Triclinic Cu4ZnGe from first principles

Cu4ZnGe was derived from Cu4ZnGa (C2/m) by replacing Ga by Ge.

The geometry is from r2SCAN (VASP, 500 eV cutoff) under symmetry constraints. Values from PBEsol (GPAW) and the machine-learned potential PET-OMat-S follow a separate relaxation.

Computing times, on virtual CPUs of a shared Intel Xeon server
Method | k-points | One run
r2SCAN (VASP) | 14×8×6 | not given
r2SCAN (GPAW) | 14×8×6 | 4.4 min on 8 CPUs
PBEsol (GPAW) | 14×8×6 | 6.3 min on 6 CPUs
PET-OMat-S | n/a | under 1 s on 1 CPU
One run is the wall time to compute the 6-atom cell from scratch, at fixed geometry with those k-points, plus any analysis of its bands, orbitals and charges, which differs between methods.

To within 0.02 Å, the relaxed crystal has the higher symmetry C2/m. In a test of crystals so near a higher symmetry, about one in twenty had stopped over 1 meV per atom short of its minimum. The density of states is a broadened average over interpolated bands, and can be 20% or more from the value at the Fermi level itself.

Triclinic, P-1 (No. 2), with a = 2.686 Å, b = 4.489 Å, c = 6.789 Å, α = 97.0°, β = 101.4°, γ = 107.4°
Cu 2i (0.164, 0.494, 0.836), 2i (0.668, 0.001, 0.332)
Zn 1a (0, 0, 0)
Ge 1h (1/2, 1/2, 1/2)

Method | Formation energy (eV/atom) | Volume per atom (Å³) | Bulk modulus (GPa) | Density of states at E_F (states/eV per atom)
r2SCAN | 0.020 | 12.52 | n/a | 0.25
PBEsol | −0.021 | 12.45 | n/a | 0.27
PET-OMat-S | −0.005 | 12.97 | 111 | n/a

It has no band gap in r2SCAN.

At 0 K, PET-OMat-S finds no imaginary vibration in a supercell of 24 atoms.